Relaxed structures: Sc4Ru3Si

The outermost plane of Ru on both faces of a (110) film of Sc4Ru3Si was replaced by Ni, Os or Ir. The film has 32 atoms in its cell. They relaxed, at the in-plane lattice that an earlier step gave it.

A (110) film of Sc4Ru3Si, about 9 Å thick (on the ordered crystal's own axes), relaxed in PBEsol:
32
Lattice="12.3485 0 0 0 4.5749 0 0 0 19.862" pbc="T T F"
Si 6.174 0 6.292
Sc 4.626 2.287 6.423
Sc 7.723 2.287 6.423
Ru 3.212 0 6.614
Ru 9.137 0 6.614
Sc 1.563 2.287 6.624
Sc 10.785 2.287 6.624
Ru 0 0 6.696
Sc 1.563 0 8.82
Sc 4.618 0 8.751
Sc 7.73 0 8.751
Sc 10.785 0 8.82
Ru 0 2.287 8.803
Ru 3.228 2.287 8.769
Si 6.174 2.287 8.756
Ru 9.121 2.287 8.769
Sc 1.563 2.287 11.042
Sc 10.785 2.287 11.042
Ru 0 0 11.059
Ru 3.228 0 11.093
Si 6.174 0 11.106
Ru 9.121 0 11.093
Sc 4.618 2.287 11.111
Sc 7.73 2.287 11.111
Sc 1.563 0 13.238
Sc 10.785 0 13.238
Ru 0 2.287 13.166
Ru 3.212 2.287 13.248
Ru 9.137 2.287 13.248
Sc 4.626 0 13.439
Sc 7.723 0 13.439
Si 6.174 2.287 13.57

A (110) film of Sc4Ru3Si, about 9 Å thick (on the ordered crystal's own axes), relaxed in r2SCAN:
32
Lattice="12.3485 0 0 0 4.5749 0 0 0 19.862" pbc="T T F"
Si 6.174 0 6.141
Sc 4.654 2.287 6.397
Sc 7.695 2.287 6.397
Ru 3.205 0 6.537
Ru 9.144 0 6.537
Ru 0 0 6.627
Sc 1.573 2.287 6.585
Sc 10.776 2.287 6.585
Sc 4.628 0 8.717
Sc 7.721 0 8.717
Si 6.174 2.287 8.749
Sc 1.565 0 8.802
Sc 10.783 0 8.802
Ru 0 2.287 8.794
Ru 3.229 2.287 8.766
Ru 9.12 2.287 8.766
Ru 0 0 11.068
Ru 3.229 0 11.096
Si 6.174 0 11.113
Ru 9.12 0 11.096
Sc 1.565 2.287 11.06
Sc 4.628 2.287 11.145
Sc 7.721 2.287 11.145
Sc 10.783 2.287 11.06
Ru 0 2.287 13.235
Sc 1.573 0 13.277
Sc 10.776 0 13.277
Ru 3.205 2.287 13.325
Ru 9.144 2.287 13.325
Sc 4.654 0 13.465
Sc 7.695 0 13.465
Si 6.174 2.287 13.721

A (110) film of Sc4Ru3Si, about 9 Å thick (on the ordered crystal's own axes), with Ni for the outermost Ru, relaxed in PBEsol:
32
Lattice="12.3485 0 0 0 4.5749 0 0 0 20.2916" pbc="T T F"
Si 6.174 0 6.393
Sc 4.647 2.287 6.657
Sc 7.702 2.287 6.657
Sc 1.545 2.287 6.869
Sc 10.803 2.287 6.869
Ni 3.153 0 6.986
Ni 9.195 0 6.986
Ni 0 0 7.059
Si 6.174 2.287 8.942
Sc 4.636 0 8.971
Sc 7.713 0 8.971
Ru 0 2.287 8.975
Ru 3.215 2.287 8.955
Ru 9.134 2.287 8.955
Sc 1.574 0 9.06
Sc 10.774 0 9.06
Sc 1.574 2.287 11.232
Sc 10.774 2.287 11.232
Ru 0 0 11.316
Ru 3.215 0 11.337
Si 6.174 0 11.349
Ru 9.134 0 11.337
Sc 4.636 2.287 11.32
Sc 7.713 2.287 11.32
Ni 0 2.287 13.232
Ni 3.153 2.287 13.306
Ni 9.195 2.287 13.306
Sc 1.545 0 13.422
Sc 10.803 0 13.422
Sc 4.647 0 13.635
Sc 7.702 0 13.635
Si 6.174 2.287 13.898

A (110) film of Sc4Ru3Si, about 9 Å thick (on the ordered crystal's own axes), with Ni for the outermost Ru, relaxed in r2SCAN:
32
Lattice="12.3485 0 0 0 4.5749 0 0 0 20.2916" pbc="T T F"
Si 6.174 0 6.296
Sc 4.647 2.287 6.605
Sc 7.702 2.287 6.605
Sc 1.54 2.287 6.816
Sc 10.808 2.287 6.816
Ni 3.132 0 6.941
Ni 9.216 0 6.941
Ni 0 0 7.004
Ru 3.218 2.287 8.94
Si 6.174 2.287 8.923
Ru 9.13 2.287 8.94
Sc 1.573 0 9.045
Sc 4.636 0 8.95
Sc 7.712 0 8.95
Sc 10.776 0 9.045
Ru 0 2.287 8.96
Sc 1.573 2.287 11.247
Sc 10.776 2.287 11.247
Ru 0 0 11.331
Sc 4.636 2.287 11.341
Sc 7.712 2.287 11.341
Ru 3.218 0 11.351
Si 6.174 0 11.368
Ru 9.13 0 11.351
Ni 0 2.287 13.287
Ni 3.132 2.287 13.351
Ni 9.216 2.287 13.351
Sc 1.54 0 13.475
Sc 10.808 0 13.475
Sc 4.647 0 13.687
Sc 7.702 0 13.687
Si 6.174 2.287 13.995

A (110) film of Sc4Ru3Si, about 9 Å thick (on the ordered crystal's own axes), with Os for the outermost Ru, relaxed in PBEsol:
32
Lattice="12.3485 0 0 0 4.5749 0 0 0 20.2916" pbc="T T F"
Si 6.174 0 6.547
Sc 4.579 2.287 6.589
Sc 7.769 2.287 6.589
Os 3.114 0 6.823
Os 9.234 0 6.823
Sc 1.54 2.287 6.81
Sc 10.808 2.287 6.81
Os 0 0 6.881
Sc 1.567 0 9.04
Sc 4.613 0 8.972
Sc 7.736 0 8.972
Sc 10.781 0 9.04
Ru 0 2.287 9.029
Ru 3.245 2.287 8.983
Si 6.174 2.287 8.951
Ru 9.104 2.287 8.983
Ru 0 0 11.262
Ru 3.245 0 11.308
Si 6.174 0 11.341
Ru 9.104 0 11.308
Sc 1.567 2.287 11.251
Sc 4.613 2.287 11.32
Sc 7.736 2.287 11.32
Sc 10.781 2.287 11.251
Os 0 2.287 13.411
Sc 1.54 0 13.481
Sc 10.808 0 13.481
Os 3.114 2.287 13.468
Os 9.234 2.287 13.468
Sc 4.579 0 13.702
Sc 7.769 0 13.702
Si 6.174 2.287 13.745

A (110) film of Sc4Ru3Si, about 9 Å thick (on the ordered crystal's own axes), with Os for the outermost Ru, relaxed in r2SCAN:
32
Lattice="12.3485 0 0 0 4.5749 0 0 0 20.2916" pbc="T T F"
Si 6.174 0 6.405
Sc 4.604 2.287 6.554
Sc 7.745 2.287 6.554
Os 0 0 6.822
Os 3.115 0 6.752
Os 9.233 0 6.752
Sc 1.547 2.287 6.775
Sc 10.801 2.287 6.775
Sc 4.621 0 8.934
Sc 7.727 0 8.934
Si 6.174 2.287 8.949
Sc 1.57 0 9.019
Sc 10.779 0 9.019
Ru 0 2.287 9.024
Ru 3.246 2.287 8.98
Ru 9.103 2.287 8.98
Ru 0 0 11.268
Ru 3.246 0 11.311
Si 6.174 0 11.342
Ru 9.103 0 11.311
Sc 1.57 2.287 11.272
Sc 10.779 2.287 11.272
Sc 4.621 2.287 11.357
Sc 7.727 2.287 11.357
Sc 1.547 0 13.517
Sc 10.801 0 13.517
Os 0 2.287 13.469
Os 3.115 2.287 13.539
Os 9.233 2.287 13.539
Sc 4.604 0 13.738
Sc 7.745 0 13.738
Si 6.174 2.287 13.886

A (110) film of Sc4Ru3Si, about 9 Å thick (on the ordered crystal's own axes), with Ir for the outermost Ru, relaxed in PBEsol:
32
Lattice="12.3485 0 0 0 4.5749 0 0 0 20.2916" pbc="T T F"
Si 6.174 0 6.461
Sc 4.603 2.287 6.606
Sc 7.745 2.287 6.606
Sc 1.542 2.287 6.776
Sc 10.806 2.287 6.776
Ir 0 0 6.92
Ir 3.125 0 6.865
Ir 9.224 0 6.865
Si 6.174 2.287 8.946
Sc 1.562 0 9.047
Sc 4.622 0 8.97
Sc 7.727 0 8.97
Sc 10.787 0 9.047
Ru 0 2.287 9.007
Ru 3.238 2.287 8.976
Ru 9.111 2.287 8.976
Sc 1.562 2.287 11.245
Sc 10.787 2.287 11.245
Ru 0 0 11.285
Ru 3.238 0 11.315
Si 6.174 0 11.346
Ru 9.111 0 11.315
Sc 4.622 2.287 11.321
Sc 7.727 2.287 11.321
Ir 0 2.287 13.372
Ir 3.125 2.287 13.427
Ir 9.224 2.287 13.427
Sc 1.542 0 13.516
Sc 10.806 0 13.516
Sc 4.603 0 13.686
Sc 7.745 0 13.686
Si 6.174 2.287 13.83

A (110) film of Sc4Ru3Si, about 9 Å thick (on the ordered crystal's own axes), with Ir for the outermost Ru, relaxed in r2SCAN:
32
Lattice="12.3485 0 0 0 4.5749 0 0 0 20.2916" pbc="T T F"
Si 6.174 0 6.34
Sc 4.621 2.287 6.561
Sc 7.727 2.287 6.561
Sc 1.548 2.287 6.726
Sc 10.801 2.287 6.726
Ir 3.128 0 6.812
Ir 9.221 0 6.812
Ir 0 0 6.872
Sc 4.627 0 8.943
Sc 7.721 0 8.943
Si 6.174 2.287 8.932
Sc 1.563 0 9.029
Sc 10.785 0 9.029
Ru 0 2.287 8.998
Ru 3.239 2.287 8.969
Ru 9.11 2.287 8.969
Ru 0 0 11.294
Ru 3.239 0 11.323
Ru 9.11 0 11.323
Sc 1.563 2.287 11.263
Sc 4.627 2.287 11.349
Sc 7.721 2.287 11.349
Sc 10.785 2.287 11.263
Si 6.174 0 11.36
Ir 0 2.287 13.42
Ir 3.128 2.287 13.479
Ir 9.221 2.287 13.479
Sc 1.548 0 13.565
Sc 10.801 0 13.565
Sc 4.621 0 13.731
Sc 7.727 0 13.731
Si 6.174 2.287 13.952
